Relaxed structures: In2GaSb3S9

In a sheet of In2GaSb3S9, every Sb atom was replaced by Al, Sc or Bi. Each began in the structure of In2GaSb3S9, and the atoms and the in-plane lattice relaxed within its symmetry.

A sheet of In2GaSb3S9, relaxed in PBEsol (GPAW):
15
Lattice="-5.6849 3.2822 0 0 -6.5644 0 0 0 19.1672" pbc="T T F"
S -1.785 -5.407 6.548
S 0 -2.315 6.548
S -3.9 -2.125 6.548
Ga 0 -4.376 7.707
In -1.895 -1.094 7.706
In -3.79 2.188 7.706
S 0 -6.526 9.399
S -1.861 -3.302 9.399
S -3.823 -0.019 9.399
Sb -3.783 -2.192 11.196
Sb 0 -2.18 11.196
Sb -1.902 1.09 11.196
S 0 -4.376 12.638
S -1.895 -1.094 12.657
S -3.79 2.188 12.657

A sheet of In2GaAl3S9, relaxed in PBEsol (GPAW):
15
Lattice="-5.4031 3.1195 0 0 -6.239 0 0 0 18.8458" pbc="T T F"
S -3.523 -2.126 6.296
S 0 -1.988 6.296
S -1.881 0.994 6.296
Ga 0 -4.159 6.74
In -1.801 -1.04 7.848
In -3.602 2.08 7.848
S -1.908 -3.057 9.516
S 0 -0.124 9.516
S -3.495 0.062 9.516
Al -3.527 -2.123 11.127
Al 0 -1.992 11.127
Al -1.877 0.996 11.127
S 0 -4.159 12.059
S -1.801 -1.04 12.27
S -3.602 2.08 12.27

A sheet of In2GaSc3S9, relaxed in PBEsol (GPAW) (doubtful):
15
Lattice="-5.5379 3.1973 0 0 -6.3946 0 0 0 19.0963" pbc="T T F"
S -1.756 -5.277 6.502
S 0 -2.235 6.502
S -3.782 -2.08 6.502
Ga 0 -4.263 7.649
In -1.846 -1.066 7.738
In -3.692 2.132 7.738
S 0 -6.36 9.471
S -1.816 -3.215 9.471
S -3.722 -0.017 9.471
Sc -3.69 -2.132 11.164
Sc 0 -2.13 11.164
Sc -1.848 1.065 11.164
S 0 -4.263 12.377
S -1.846 -1.066 12.377
S -3.692 2.132 12.377

A sheet of In2GaBi3S9, relaxed in PBEsol (GPAW) (doubtful):
15
Lattice="-5.7563 3.3234 0 0 -6.6468 0 0 0 19.4363" pbc="T T F"
S -1.814 -5.478 6.625
S 0 -2.337 6.625
S -3.943 -2.155 6.625
Ga 0 -4.431 7.734
In -1.919 -1.108 7.778
In -3.838 2.216 7.778
S 0 -6.612 9.436
S -1.889 -3.341 9.436
S -3.868 -0.017 9.436
Bi -3.83 -2.22 11.349
Bi 0 -2.207 11.349
Bi -1.926 1.103 11.349
S 0 -4.431 12.859
S -1.919 -1.108 12.877
S -3.838 2.216 12.877

A sheet of In2GaAl3S9, held on the lattice of In2GaSb3S9, relaxed in PBEsol (GPAW):
15
Lattice="-5.6849 3.2822 0 0 -6.5643 0 0 0 19.1672" pbc="T T F"
S -3.769 -2.2 6.585
S 0 -2.165 6.585
S -1.915 1.082 6.585
Ga 0 -4.376 6.894
In -1.895 -1.094 8.043
In -3.79 2.188 8.043
S -2.19 -3.112 9.677
S 0 -0.341 9.677
S -3.495 0.17 9.677
Al -3.664 -2.261 11.312
Al 0 -2.043 11.312
Al -2.021 1.021 11.312
S 0 -4.376 11.966
S -1.895 -1.094 12.413
S -3.79 2.188 12.413
